Relaxed structures: Hf2TiS5Se

A uniaxial stress strained Hf2TiS5Se along [100]. Positive strain is tensile. Indices refer to the conventional cell of the ordered crystal (Cm). The atoms and the rest of the lattice relaxed, so that the only stress is the imposed one.

Hf2TiS5Se (Cm), relaxed in r2SCAN+D3(BJ):
{"group": "Cm", "cell": {"a": 13.239, "b": 3.585, "c": 8.604, "beta": 106.0}, "sites": [["Hf", "2a", 0.0019, 0, 0.9997], ["Hf", "2a", 0.3331, 0, 0.6615], ["S", "2a", 0.1415, 0.5, 0.0421], ["S", "2a", 0.1951, 0.5, 0.6271], ["S", "2a", 0.2972, 0, 0.358], ["S", "2a", 0.3621, 0, 0.9664], ["S", "2a", 0.4735, 0.5, 0.6963], ["Se", "2a", 0.0263, 0, 0.3154], ["Ti", "2a", 0.1692, 0.5, 0.3335]]}

Hf2TiS5Se (Cm), relaxed in HSE06+D3(BJ):
{"group": "Cm", "cell": {"a": 12.856, "b": 3.543, "c": 8.425, "beta": 104.83}, "sites": [["Hf", "2a", 0.0024, 0, 0.9998], ["Hf", "2a", 0.3327, 0, 0.6617], ["S", "2a", 0.1457, 0.5, 0.0401], ["S", "2a", 0.1908, 0.5, 0.6286], ["S", "2a", 0.3, 0, 0.3545], ["S", "2a", 0.3589, 0, 0.9698], ["S", "2a", 0.4766, 0.5, 0.693], ["Se", "2a", 0.0238, 0, 0.3189], ["Ti", "2a", 0.1691, 0.5, 0.3335]]}

Hf2TiS5Se (Cm), +1.5% uniaxial strain along [100], relaxed in r2SCAN+D3(BJ):
{"group": "Cm", "cell": {"a": 13.435, "b": 3.581, "c": 8.567, "beta": 106.12}, "sites": [["Hf", "2a", 0.0019, 0, 0.9995], ["Hf", "2a", 0.3329, 0, 0.6617], ["S", "2a", 0.1397, 0.5, 0.04], ["S", "2a", 0.1969, 0.5, 0.629], ["S", "2a", 0.2954, 0, 0.3563], ["S", "2a", 0.3642, 0, 0.9685], ["S", "2a", 0.4714, 0.5, 0.6942], ["Se", "2a", 0.0284, 0, 0.3174], ["Ti", "2a", 0.1692, 0.5, 0.3334]]}

Hf2TiS5Se (Cm), +1.5% uniaxial strain along [100], relaxed in rVV10:
{"group": "Cm", "cell": {"a": 13.445, "b": 3.62, "c": 8.607, "beta": 105.43}, "sites": [["Hf", "2a", 0.0023, 0, 0.9992], ["Hf", "2a", 0.3323, 0, 0.662], ["S", "2a", 0.1412, 0.5, 0.0387], ["S", "2a", 0.1955, 0.5, 0.6301], ["S", "2a", 0.2967, 0, 0.3553], ["S", "2a", 0.3632, 0, 0.9703], ["S", "2a", 0.4723, 0.5, 0.693], ["Se", "2a", 0.0266, 0, 0.319], ["Ti", "2a", 0.1698, 0.5, 0.3325]]}

Hf2TiS5Se (Cm), +1.5% uniaxial strain along [100], relaxed in HSE06+D3(BJ):
{"group": "Cm", "cell": {"a": 13.054, "b": 3.539, "c": 8.384, "beta": 104.9}, "sites": [["Hf", "2a", 0.0024, 0, 0.9996], ["Hf", "2a", 0.3325, 0, 0.6619], ["S", "2a", 0.1438, 0.5, 0.0378], ["S", "2a", 0.1926, 0.5, 0.6307], ["S", "2a", 0.2981, 0, 0.3527], ["S", "2a", 0.361, 0, 0.9721], ["S", "2a", 0.4743, 0.5, 0.6908], ["Se", "2a", 0.0261, 0, 0.3209], ["Ti", "2a", 0.1692, 0.5, 0.3334]]}

Hf2TiS5Se (Cm), +3% uniaxial strain along [100], relaxed in r2SCAN+D3(BJ):
{"group": "Cm", "cell": {"a": 13.633, "b": 3.579, "c": 8.538, "beta": 106.32}, "sites": [["Hf", "2a", 0.0019, 0, 0.9995], ["Hf", "2a", 0.3328, 0, 0.6617], ["S", "2a", 0.1378, 0.5, 0.0383], ["S", "2a", 0.1987, 0.5, 0.6306], ["S", "2a", 0.2936, 0, 0.3547], ["S", "2a", 0.3661, 0, 0.9703], ["S", "2a", 0.4693, 0.5, 0.6925], ["Se", "2a", 0.0306, 0, 0.3192], ["Ti", "2a", 0.1692, 0.5, 0.3333]]}

Hf2TiS5Se (Cm), +3% uniaxial strain along [100], relaxed in rVV10:
{"group": "Cm", "cell": {"a": 13.643, "b": 3.617, "c": 8.568, "beta": 105.57}, "sites": [["Hf", "2a", 0.0022, 0, 0.999], ["Hf", "2a", 0.3321, 0, 0.6621], ["S", "2a", 0.1394, 0.5, 0.0366], ["S", "2a", 0.1973, 0.5, 0.6321], ["S", "2a", 0.2949, 0, 0.3535], ["S", "2a", 0.3652, 0, 0.9724], ["S", "2a", 0.4702, 0.5, 0.691], ["Se", "2a", 0.0289, 0, 0.321], ["Ti", "2a", 0.1698, 0.5, 0.3322]]}

Hf2TiS5Se (Cm), +3% uniaxial strain along [100], relaxed in HSE06+D3(BJ):
{"group": "Cm", "cell": {"a": 13.247, "b": 3.535, "c": 8.356, "beta": 105.07}, "sites": [["Hf", "2a", 0.0025, 0, 0.9995], ["Hf", "2a", 0.3323, 0, 0.6621], ["S", "2a", 0.142, 0.5, 0.036], ["S", "2a", 0.1943, 0.5, 0.6324], ["S", "2a", 0.2963, 0, 0.3512], ["S", "2a", 0.363, 0, 0.974], ["S", "2a", 0.4722, 0.5, 0.689], ["Se", "2a", 0.0282, 0, 0.3226], ["Ti", "2a", 0.1692, 0.5, 0.3332]]}

Hf2TiS5Se (Cm), +4.5% uniaxial strain along [100], relaxed in r2SCAN+D3(BJ):
{"group": "Cm", "cell": {"a": 13.832, "b": 3.577, "c": 8.511, "beta": 106.55}, "sites": [["Hf", "2a", 0.0019, 0, 0.9994], ["Hf", "2a", 0.3327, 0, 0.6617], ["S", "2a", 0.1359, 0.5, 0.0366], ["S", "2a", 0.2005, 0.5, 0.6323], ["S", "2a", 0.2918, 0, 0.3531], ["S", "2a", 0.368, 0, 0.972], ["S", "2a", 0.4673, 0.5, 0.6908], ["Se", "2a", 0.0327, 0, 0.321], ["Ti", "2a", 0.1692, 0.5, 0.3332]]}

Hf2TiS5Se (Cm), +4.5% uniaxial strain along [100], relaxed in rVV10:
{"group": "Cm", "cell": {"a": 13.842, "b": 3.615, "c": 8.532, "beta": 105.74}, "sites": [["Hf", "2a", 0.0022, 0, 0.9989], ["Hf", "2a", 0.332, 0, 0.6622], ["S", "2a", 0.1374, 0.5, 0.0346], ["S", "2a", 0.1991, 0.5, 0.6341], ["S", "2a", 0.293, 0, 0.3518], ["S", "2a", 0.3672, 0, 0.9744], ["S", "2a", 0.4681, 0.5, 0.689], ["Se", "2a", 0.0311, 0, 0.3231], ["Ti", "2a", 0.1698, 0.5, 0.3321]]}

Hf2TiS5Se (Cm), +4.5% uniaxial strain along [100], relaxed in HSE06+D3(BJ):
{"group": "Cm", "cell": {"a": 13.44, "b": 3.533, "c": 8.329, "beta": 105.28}, "sites": [["Hf", "2a", 0.0025, 0, 0.9993], ["Hf", "2a", 0.3321, 0, 0.6622], ["S", "2a", 0.1402, 0.5, 0.0343], ["S", "2a", 0.1961, 0.5, 0.634], ["S", "2a", 0.2945, 0, 0.3498], ["S", "2a", 0.365, 0, 0.9758], ["S", "2a", 0.4701, 0.5, 0.6873], ["Se", "2a", 0.0303, 0, 0.3242], ["Ti", "2a", 0.1693, 0.5, 0.3331]]}

Hf2TiS5Se (Cm), +4.5% uniaxial strain along [100], other dimensions held, relaxed in r2SCAN+D3(BJ):
{"group": "Cm", "cell": {"a": 13.832, "b": 3.585, "c": 8.633, "beta": 106.65}, "sites": [["Hf", "2a", 0.0017, 0, 0.9994], ["Hf", "2a", 0.3329, 0, 0.6615], ["S", "2a", 0.1361, 0.5, 0.0401], ["S", "2a", 0.2004, 0.5, 0.6291], ["S", "2a", 0.2922, 0, 0.3562], ["S", "2a", 0.3675, 0, 0.9685], ["S", "2a", 0.468, 0.5, 0.6941], ["Se", "2a", 0.0321, 0, 0.3178], ["Ti", "2a", 0.1692, 0.5, 0.3333]]}

Hf2TiS5Se (Cm), +4.5% uniaxial strain along [100], other dimensions held, relaxed in rVV10:
{"group": "Cm", "cell": {"a": 13.842, "b": 3.625, "c": 8.678, "beta": 106.01}, "sites": [["Hf", "2a", 0.0019, 0, 0.9991], ["Hf", "2a", 0.3324, 0, 0.6617], ["S", "2a", 0.1376, 0.5, 0.0388], ["S", "2a", 0.199, 0.5, 0.6302], ["S", "2a", 0.2934, 0, 0.3554], ["S", "2a", 0.3665, 0, 0.9701], ["S", "2a", 0.469, 0.5, 0.693], ["Se", "2a", 0.0303, 0, 0.3194], ["Ti", "2a", 0.1698, 0.5, 0.3323]]}

Hf2TiS5Se (Cm), +4.5% uniaxial strain along [100], other dimensions held, relaxed in HSE06+D3(BJ):
{"group": "Cm", "cell": {"a": 13.44, "b": 3.543, "c": 8.444, "beta": 105.44}, "sites": [["Hf", "2a", 0.0024, 0, 0.9997], ["Hf", "2a", 0.3326, 0, 0.662], ["S", "2a", 0.1401, 0.5, 0.0376], ["S", "2a", 0.1961, 0.5, 0.6308], ["S", "2a", 0.2946, 0, 0.3525], ["S", "2a", 0.3644, 0, 0.972], ["S", "2a", 0.4707, 0.5, 0.6904], ["Se", "2a", 0.0296, 0, 0.3212], ["Ti", "2a", 0.1693, 0.5, 0.3337]]}
